Relaxed structures: Sn3Ge4

Films of Sn3Ge4 were cut with (001) or (100) faces. Hydrogen caps every broken bond. Indices refer to the conventional cell of the ordered crystal (C2/m). On the cubic axes of the simpler crystal in which Ge and Sn aren't told apart, (001) is of the type {311} and (100) is of the type {221}. The in-plane lattice was held at the bulk's, and all atoms relaxed.

The (001) surface of Sn3Ge4 (C2/m), 12.8 Å film, hydrogen-capped, relaxed in r2SCAN:
20
Lattice="4.2895 0 0 -2.1447 7.1068 0 0 0 26.3786" pbc="T T F"
H 2.145 0.815 6.47
H -1.217 4.054 6.718
H 1.217 4.054 6.718
Ge 0 4.471 7.54
Sn 0 7.054 7.963
Ge 0 0.584 9.341
Sn 0 3.178 9.826
Ge 2.145 3.804 11.236
Sn 2.145 6.438 11.664
Ge 2.145 0.09 13.018
Ge 2.145 2.556 13.36
Sn 0 3.314 14.714
Ge 0 5.949 15.142
Sn 2.145 6.574 16.552
Ge 0 2.062 17.038
Sn 2.145 2.699 18.415
Ge 2.145 5.282 18.838
H -0.928 5.699 19.661
H 0.928 5.699 19.661
H 2.145 1.831 19.908

The (001) surface of Sn3Ge4 (C2/m), 12.8 Å film, hydrogen-capped, relaxed in PBEsol:
20
Lattice="4.2823 0 0 -2.1412 7.0921 0 0 0 26.3786" pbc="T T F"
H 2.141 0.816 6.48
H 1.243 4.047 6.73
H 3.039 4.047 6.73
Ge 0 4.461 7.549
Sn 0 7.038 7.979
Ge 0 0.584 9.353
Sn 0 3.175 9.832
Ge 2.141 3.798 11.239
Sn 2.141 6.424 11.67
Ge 2.141 0.09 13.018
Ge 2.141 2.55 13.36
Sn 0 3.309 14.709
Ge 0 5.935 15.14
Sn 2.141 6.558 16.546
Ge 0 2.057 17.026
Sn 2.141 2.695 18.399
Ge 2.141 5.272 18.83
H -0.898 5.685 19.649
H 0.898 5.685 19.649
H 2.141 1.824 19.899

The (100) surface of Sn3Ge4 (C2/m), 14.1 Å film, hydrogen-capped, relaxed in r2SCAN:
36
Lattice="4.2895 0 0 0 12.8855 0 0 0 29.4253" pbc="T T F"
H 0 9.483 6.547
H 2.145 6.218 7.38
H 2.145 0.116 7.538
Ge 0 9.024 8.018
H 0 3.576 8.198
Sn 2.145 7.581 8.439
Ge 2.145 12.618 9.031
Sn 0 11.18 9.528
Sn 0 3.205 9.887
Ge 2.145 1.756 10.401
Ge 2.145 6.734 10.938
Ge 0 5.433 11.333
Ge 0 10.398 12.055
Sn 2.145 8.906 12.493
Sn 2.145 0.968 12.922
Ge 0 12.41 13.5
Sn 0 4.606 13.844
Ge 2.145 3.167 14.374
Ge 2.145 8.259 15.051
Sn 0 6.821 15.581
Ge 0 11.902 15.926
Sn 2.145 10.459 16.503
Sn 2.145 2.52 16.932
Ge 0 1.029 17.37
Ge 0 5.993 18.093
Ge 2.145 4.692 18.487
Ge 2.145 9.67 19.024
Sn 0 8.221 19.539
Sn 0 0.246 19.898
Ge 2.145 11.694 20.394
Sn 2.145 3.845 20.986
H 0 7.851 21.227
Ge 0 2.402 21.407
H 2.145 11.31 21.888
H 2.145 5.208 22.045
H 0 1.943 22.878

The (100) surface of Sn3Ge4 (C2/m), 14.1 Å film, hydrogen-capped, relaxed in PBEsol:
36
Lattice="4.2823 0 0 0 12.8591 0 0 0 29.4253" pbc="T T F"
H 0 9.462 6.547
H 2.141 6.191 7.394
H 2.141 0.109 7.531
Ge 0 9.001 8.031
H 0 3.57 8.204
Sn 2.141 7.562 8.456
Ge 2.141 12.586 9.039
Sn 0 11.151 9.539
Sn 0 3.198 9.9
Ge 2.141 1.749 10.409
Ge 2.141 6.715 10.949
Ge 0 5.422 11.339
Ge 0 10.371 12.06
Sn 2.141 8.881 12.495
Sn 2.141 0.965 12.924
Ge 0 12.381 13.501
Sn 0 4.599 13.844
Ge 2.141 3.16 14.375
Ge 2.141 8.242 15.05
Sn 0 6.804 15.581
Ge 0 11.881 15.924
Sn 2.141 10.438 16.502
Sn 2.141 2.522 16.93
Ge 0 1.032 17.366
Ge 0 5.981 18.086
Ge 2.141 4.688 18.477
Ge 2.141 9.654 19.017
Sn 0 8.205 19.525
Sn 0 0.251 19.887
Ge 2.141 11.676 20.387
Sn 2.141 3.841 20.969
H 0 7.833 21.221
Ge 0 2.402 21.394
H 2.141 11.294 21.894
H 2.141 5.212 22.031
H 0 1.941 22.878
